Relaxed structures: GaAl2

In GaAl2, every Ga atom was replaced by Ge, In or Sn. Each began in the structure of GaAl2, and the atoms and the lattice relaxed within its symmetry.

GaAl2 (P-3m1), relaxed in PBE+D3(BJ) (GPAW):
{"group": "P-3m1", "cell": {"a": 2.852, "c": 6.989}, "sites": [["Al", "2d", "1/3", "2/3", 0.3362], ["Ga", "1a", 0, 0, 0]]}

GeAl2 (P-3m1), relaxed in PBE (VASP):
{"group": "P-3m1", "cell": {"a": 2.956, "c": 6.886}, "sites": [["Al", "2d", "1/3", "2/3", 0.3369], ["Ge", "1a", 0, 0, 0]]}

GeAl2 (P-3m1), relaxed in PBEsol (SIESTA):
{"group": "P-3m1", "cell": {"a": 2.927, "c": 6.829}, "sites": [["Al", "2d", "1/3", "2/3", 0.3365], ["Ge", "1a", 0, 0, 0]]}

InAl2 (P-3m1), relaxed in PBE (VASP):
{"group": "P-3m1", "cell": {"a": 3.064, "c": 7.52}, "sites": [["Al", "2d", "1/3", "2/3", 0.3512], ["In", "1a", 0, 0, 0]]}

SnAl2 (P-3m1), unstable to distortion according to a learned potential, relaxed in PBE+D3(BJ) (GPAW):
{"group": "P-3m1", "cell": {"a": 3.114, "c": 7.119}, "sites": [["Al", "2d", "1/3", "2/3", 0.3515], ["Sn", "1a", 0, 0, 0]]}

SnAl2 (P-3m1), unstable to distortion according to a learned potential, relaxed in PBEsol (SIESTA):
{"group": "P-3m1", "cell": {"a": 3.162, "c": 7.089}, "sites": [["Al", "2d", "1/3", "2/3", 0.3506], ["Sn", "1a", 0, 0, 0]]}

SnAl2 (P-3m1), held on the lattice of GaAl2, relaxed in PBE (VASP):
{"group": "P-3m1", "cell": {"a": 2.893, "c": 7.085}, "sites": [["Al", "2d", "1/3", "2/3", 0.3509], ["Sn", "1a", 0, 0, 0]]}

SnAl2 (P-3m1), held on the lattice of GaAl2, relaxed in PBEsol (SIESTA):
{"group": "P-3m1", "cell": {"a": 2.861, "c": 6.988}, "sites": [["Al", "2d", "1/3", "2/3", 0.35], ["Sn", "1a", 0, 0, 0]]}
